Relaxed structures: Zn3BPO7

In Zn3BPO7, one O atom in 28 (site 1 of 9) was replaced by S or Se. All runs used one cell of 48 atoms, in which the atoms and the lattice relaxed.

Zn3BPO7 (Cm), relaxed in r2SCAN+D3(BJ)-ATM:
{"group": "Cm", "cell": {"a": 9.708, "b": 12.693, "c": 4.877, "beta": 119.88}, "sites": [["B", "4b", 0.141, 0.2135, 0.6397], ["O", "2a", 0.1706, 0, 0.2656], ["O", "2a", 0.3524, 0.5, 0.0477], ["O", "2a", 0.434, 0, 0.7673], ["O", "2a", 0.4554, 0.5, 0.6406], ["O", "4b", 0.0127, 0.2062, 0.3371], ["O", "4b", 0.1142, 0.2208, 0.8925], ["O", "4b", 0.2103, 0.3993, 0.2765], ["O", "4b", 0.293, 0.2181, 0.6879], ["O", "4b", 0.4015, 0.0999, 0.2996], ["P", "2a", 0.3066, 0.5, 0.3082], ["P", "2a", 0.3513, 0, 0.4024], ["Zn", "4b", 0.0005, 0.109, 0.9999], ["Zn", "4b", 0.3104, 0.2505, 0.3097], ["Zn", "4b", 0.4821, 0.1376, 0.0062]]}

S substituting for O (site 1 of 9) in Zn3BPO7 (Cm), 1 in 28, relaxed in HSE06:
48
Lattice="2.4443 -6.4588 4.3291 2.4443 6.4588 4.3291 -9.6902 0 -0.0289" pbc="T T T"
O -5.009 0 1.018
O -0.29 0 1.583
P -4.831 0 2.553
O -6.55 -3.77 2.788
O -1.67 -2.654 2.788
O -1.67 2.654 2.788
O -6.55 3.77 2.788
O -3.33 0 2.854
Zn -4.657 -3.26 2.952
Zn 0.218 -3.224 2.996
P 0.291 0 3.002
Zn 0.218 3.224 2.996
Zn -4.657 3.26 2.952
O -5.477 -1.262 3.127
O -5.477 1.262 3.127
O 1.135 -1.282 3.201
O 1.135 1.282 3.201
O -0.838 0 4.047
Zn -2.398 -1.418 4.113
Zn -2.398 1.418 4.113
Zn -7.249 -5.041 4.283
Zn -7.249 5.041 4.283
Zn -2.276 -4.693 4.364
Zn -7.001 -1.693 4.353
Zn -7.001 1.693 4.353
Zn -2.276 4.693 4.364
O 1.072 -3.636 4.764
O -3.773 -3.041 4.756
O -3.773 3.041 4.756
O 1.072 3.636 4.764
O 2.537 0 5.483
O -1.132 -3.683 5.692
O -5.985 -2.818 5.661
S -3.355 0 5.701
O -5.985 2.818 5.661
O -1.132 3.683 5.692
B 0.227 -3.725 5.85
B -4.615 -2.831 5.84
B -4.615 2.831 5.84
B 0.227 3.725 5.85
P 2.407 0 7.026
O -1.337 -1.268 7.398
O 1.677 -1.275 7.44
P -2.188 0 7.381
O -1.337 1.268 7.398
O 1.677 1.275 7.44
O 3.811 0 7.654
O -3.223 0 8.513

S substituting for O (site 1 of 9) in Zn3BPO7 (Cm), 1 in 28, relaxed in PBEsol:
48
Lattice="2.4383 -6.4037 4.3135 2.4383 6.4037 4.3135 -9.66 0 -0.0324" pbc="T T T"
O -5.022 0 0.996
O -0.33 0 1.566
P -4.811 0 2.541
O -6.524 -3.739 2.791
O -1.663 -2.626 2.793
O -3.292 0 2.814
O -1.663 2.626 2.793
O -6.524 3.739 2.791
Zn -4.637 -3.225 2.94
Zn -4.637 3.225 2.94
Zn 0.215 -3.201 2.987
P 0.286 0 2.987
Zn 0.215 3.201 2.987
O -5.456 -1.269 3.132
O -5.456 1.269 3.132
O 1.145 -1.29 3.159
O 1.145 1.29 3.159
Zn -2.396 -1.406 4.115
O -0.826 0 4.068
Zn -2.396 1.406 4.115
Zn -7.215 -4.993 4.276
Zn -2.279 -4.641 4.346
Zn -6.998 -1.706 4.331
Zn -6.998 1.706 4.331
Zn -2.279 4.641 4.346
Zn -7.215 4.993 4.276
O 1.089 -3.581 4.746
O -3.746 -3.031 4.737
O -3.746 3.031 4.737
O 1.089 3.581 4.746
O 2.513 0 5.438
O -5.972 -2.8 5.637
O -5.972 2.8 5.637
O -1.132 -3.645 5.663
S -3.378 0 5.667
O -1.132 3.645 5.663
B 0.231 -3.688 5.832
B -4.597 -2.811 5.822
B -4.597 2.811 5.822
B 0.231 3.688 5.832
P 2.406 0 6.995
O -1.315 -1.273 7.339
P -2.18 0 7.34
O -1.315 1.273 7.339
O 1.673 -1.284 7.42
O 1.673 1.284 7.42
O 3.828 0 7.609
O -3.202 0 8.504

S substituting for O (site 1 of 9) in Zn3BPO7 (Cm), 1 in 28, relaxed in r2SCAN:
48
Lattice="2.4379 -6.4034 4.3063 2.4379 6.4034 4.3063 -9.6686 0 -0.0268" pbc="T T T"
O -5.005 0 0.99
O -0.331 0 1.577
P -4.807 0 2.527
O -6.545 -3.724 2.797
O -1.677 -2.635 2.795
O -3.299 0 2.812
O -1.677 2.635 2.795
O -6.545 3.724 2.797
Zn -4.648 -3.224 2.938
Zn -4.648 3.224 2.938
Zn 0.21 -3.203 2.986
P 0.282 0 2.989
Zn 0.21 3.203 2.986
O -5.453 -1.261 3.114
O -5.453 1.261 3.114
O 1.134 -1.283 3.161
O 1.134 1.283 3.161
Zn -2.399 -1.408 4.118
O -0.828 0 4.062
Zn -2.399 1.408 4.118
Zn -7.221 -4.991 4.289
Zn -2.278 -4.635 4.324
Zn -6.998 -1.711 4.317
Zn -6.998 1.711 4.317
Zn -2.278 4.635 4.324
Zn -7.221 4.991 4.289
O 1.083 -3.584 4.749
O -3.756 -3.036 4.742
O -3.756 3.036 4.742
O 1.083 3.584 4.749
O 2.542 0 5.428
O -5.979 -2.816 5.628
O -5.979 2.816 5.628
O -1.134 -3.638 5.651
S -3.389 0 5.672
O -1.134 3.638 5.651
B 0.224 -3.682 5.826
B -4.61 -2.827 5.82
B -4.61 2.827 5.82
B 0.224 3.682 5.826
P 2.415 0 6.975
O -1.331 -1.267 7.329
P -2.189 0 7.337
O -1.331 1.267 7.329
O 1.678 -1.276 7.391
O 1.678 1.276 7.391
O 3.82 0 7.608
O -3.2 0 8.498

S substituting for O (site 1 of 9) in Zn3BPO7 (Cm), 1 in 28, relaxed in r2SCAN+D3(BJ)-ATM:
48
Lattice="2.4319 -6.381 4.2907 2.4319 6.381 4.2907 -9.6504 0 -0.0233" pbc="T T T"
O -4.996 0 0.978
O -0.348 0 1.576
P -4.793 0 2.514
O -6.538 -3.706 2.797
O -1.68 -2.628 2.794
O -3.284 0 2.795
O -1.68 2.628 2.794
O -6.538 3.706 2.797
Zn -4.64 -3.211 2.929
Zn -4.64 3.211 2.929
Zn 0.207 -3.193 2.977
P 0.275 0 2.984
Zn 0.207 3.193 2.977
O -5.439 -1.259 3.103
O 1.129 -1.28 3.144
O -5.439 1.259 3.103
O 1.129 1.28 3.144
Zn -2.396 -1.404 4.118
O -0.824 0 4.066
Zn -2.396 1.404 4.118
Zn -7.203 -4.971 4.29
Zn -2.276 -4.615 4.301
Zn -6.987 -1.714 4.298
Zn -6.987 1.714 4.298
Zn -2.276 4.615 4.301
Zn -7.203 4.971 4.29
O 1.084 -3.566 4.736
O -3.747 -3.03 4.73
O -3.747 3.03 4.73
O 1.084 3.566 4.736
O 2.547 0 5.398
O -1.135 -3.619 5.626
O -5.971 -2.819 5.606
O -5.971 2.819 5.606
O -1.135 3.619 5.626
S -3.408 0 5.658
B 0.221 -3.666 5.808
B -4.604 -2.824 5.805
B -4.604 2.824 5.805
B 0.221 3.666 5.808
P 2.415 0 6.944
O -1.333 -1.264 7.29
P -2.193 0 7.31
O -1.333 1.264 7.29
O 1.673 -1.274 7.356
O 1.673 1.274 7.356
O 3.814 0 7.584
O -3.189 0 8.484

Se substituting for O (site 1 of 9) in Zn3BPO7 (Cm), 1 in 28, relaxed in HSE06:
48
Lattice="2.4436 -6.4809 4.3492 2.4436 6.4809 4.3492 -9.6785 0 -0.0342" pbc="T T T"
O -5.06 0 1.02
O -0.256 0 1.602
P -4.81 0 2.545
O -6.545 -3.763 2.794
O -1.658 -2.664 2.786
O -3.294 0 2.764
O -1.658 2.664 2.786
O -6.545 3.763 2.794
Zn -4.646 -3.28 2.964
Zn 0.223 -3.247 3.017
P 0.324 0 3.02
Zn 0.223 3.247 3.017
Zn -4.646 3.28 2.964
O -5.43 -1.259 3.159
O 1.161 -1.285 3.231
O -5.43 1.259 3.159
O 1.161 1.285 3.231
Zn -2.366 -1.407 4.069
O -0.816 0 4.058
Zn -2.366 1.407 4.069
Zn -7.236 -5.054 4.306
Zn -7.236 5.054 4.306
Zn -2.297 -4.706 4.402
Zn -6.965 -1.684 4.381
Zn -6.965 1.684 4.381
Zn -2.297 4.706 4.402
O 1.069 -3.656 4.781
O -3.782 -3.134 4.785
O -3.782 3.134 4.785
O 1.069 3.656 4.781
O 2.546 0 5.54
O -1.129 -3.695 5.721
O -5.984 -2.834 5.689
Se -3.496 0 5.667
O -5.984 2.834 5.689
O -1.129 3.695 5.721
B 0.229 -3.739 5.869
B -4.611 -2.881 5.866
B -4.611 2.881 5.866
B 0.229 3.739 5.869
P 2.394 0 7.084
O -1.333 -1.266 7.409
P -2.181 0 7.419
O -1.333 1.266 7.409
O 1.662 -1.277 7.49
O 1.662 1.277 7.49
O 3.791 0 7.733
O -3.211 0 8.557

Se substituting for O (site 1 of 9) in Zn3BPO7 (Cm), 1 in 28, relaxed in PBEsol:
48
Lattice="2.4367 -6.4239 4.3321 2.4367 6.4239 4.3321 -9.6466 0 -0.0367" pbc="T T T"
O -5.066 0 0.996
O -0.3 0 1.587
P -4.79 0 2.53
O -3.258 0 2.728
O -6.519 -3.728 2.799
O -1.652 -2.637 2.79
O -1.652 2.637 2.79
O -6.519 3.728 2.799
Zn -4.625 -3.242 2.951
Zn 0.22 -3.219 3.007
P 0.311 0 3.008
Zn -4.625 3.242 2.951
Zn 0.22 3.219 3.007
O -5.411 -1.266 3.157
O 1.164 -1.292 3.192
O -5.411 1.266 3.157
O 1.164 1.292 3.192
Zn -2.373 -1.4 4.076
O -0.812 0 4.082
Zn -2.373 1.4 4.076
Zn -7.198 -5.003 4.3
Zn -7.198 5.003 4.3
Zn -2.291 -4.655 4.379
Zn -6.961 -1.698 4.355
Zn -6.961 1.698 4.355
Zn -2.291 4.655 4.379
O 1.086 -3.603 4.761
O -3.754 -3.112 4.762
O -3.754 3.112 4.762
O 1.086 3.603 4.761
O 2.529 0 5.49
Se -3.528 0 5.64
O -1.13 -3.656 5.689
O -5.969 -2.817 5.663
O -5.969 2.817 5.663
O -1.13 3.656 5.689
B 0.233 -3.702 5.849
B -4.592 -2.857 5.846
B -4.592 2.857 5.846
B 0.233 3.702 5.849
P 2.397 0 7.047
O -1.311 -1.271 7.35
P -2.173 0 7.38
O -1.311 1.271 7.35
O 1.66 -1.285 7.464
O 1.66 1.285 7.464
O 3.811 0 7.685
O -3.188 0 8.553

Se substituting for O (site 1 of 9) in Zn3BPO7 (Cm), 1 in 28, relaxed in r2SCAN:
48
Lattice="2.4367 -6.4233 4.3254 2.4367 6.4233 4.3254 -9.6586 0 -0.0298" pbc="T T T"
O -5.048 0 0.989
O -0.299 0 1.596
P -4.789 0 2.517
O -3.269 0 2.731
O -6.543 -3.713 2.806
O -1.668 -2.646 2.794
O -1.668 2.646 2.794
O -6.543 3.713 2.806
Zn -4.639 -3.241 2.95
Zn 0.215 -3.221 3.006
P 0.309 0 3.009
Zn -4.639 3.241 2.95
Zn 0.215 3.221 3.006
O -5.413 -1.259 3.138
O -5.413 1.259 3.138
O 1.155 -1.285 3.193
O 1.155 1.285 3.193
Zn -2.374 -1.402 4.08
O -0.812 0 4.073
Zn -2.374 1.402 4.08
Zn -7.208 -5.001 4.315
Zn -6.964 -1.703 4.343
Zn -6.964 1.703 4.343
Zn -7.208 5.001 4.315
Zn -2.29 -4.648 4.358
Zn -2.29 4.648 4.358
O 1.079 -3.605 4.765
O -3.768 -3.117 4.769
O -3.768 3.117 4.769
O 1.079 3.605 4.765
O 2.556 0 5.482
Se -3.53 0 5.645
O -1.134 -3.647 5.679
O -5.981 -2.834 5.656
O -5.981 2.834 5.656
O -1.134 3.647 5.679
B 0.224 -3.694 5.845
B -4.608 -2.874 5.847
B -4.608 2.874 5.847
B 0.224 3.694 5.845
P 2.405 0 7.029
O -1.327 -1.265 7.345
O -1.327 1.265 7.345
O 1.664 -1.277 7.436
P -2.181 0 7.381
O 1.664 1.277 7.436
O 3.8 0 7.687
O -3.188 0 8.548

Se substituting for O (site 1 of 9) in Zn3BPO7 (Cm), 1 in 28, relaxed in r2SCAN+D3(BJ)-ATM:
48
Lattice="2.4307 -6.3984 4.3088 2.4307 6.3984 4.3088 -9.6428 0 -0.0252" pbc="T T T"
O -5.036 0 0.977
O -0.318 0 1.595
P -4.777 0 2.503
O -3.257 0 2.719
O -6.539 -3.694 2.807
O -1.673 -2.639 2.793
O -1.673 2.639 2.793
O -6.539 3.694 2.807
Zn -4.633 -3.227 2.94
Zn -4.633 3.227 2.94
Zn 0.211 -3.209 2.997
P 0.299 0 3.004
Zn 0.211 3.209 2.997
O -5.403 -1.256 3.124
O -5.403 1.256 3.124
O 1.148 -1.283 3.176
O 1.148 1.283 3.176
Zn -2.375 -1.399 4.083
O -0.812 0 4.077
Zn -2.375 1.399 4.083
Zn -7.191 -4.978 4.318
Zn -2.286 -4.626 4.332
Zn -6.956 -1.707 4.322
Zn -6.956 1.707 4.322
Zn -2.286 4.626 4.332
Zn -7.191 4.978 4.318
O 1.079 -3.584 4.752
O -3.76 -3.105 4.756
O -3.76 3.105 4.756
O 1.079 3.584 4.752
O 2.565 0 5.449
O -5.975 -2.839 5.633
Se -3.548 0 5.634
O -5.975 2.839 5.633
O -1.135 -3.626 5.651
O -1.135 3.626 5.651
B 0.22 -3.675 5.826
B -4.604 -2.869 5.83
B -4.604 2.869 5.83
B 0.22 3.675 5.826
P 2.406 0 6.994
O -1.33 -1.263 7.308
O -1.33 1.263 7.308
O 1.661 -1.275 7.396
P -2.186 0 7.356
O 1.661 1.275 7.396
O 3.795 0 7.662
O -3.177 0 8.536
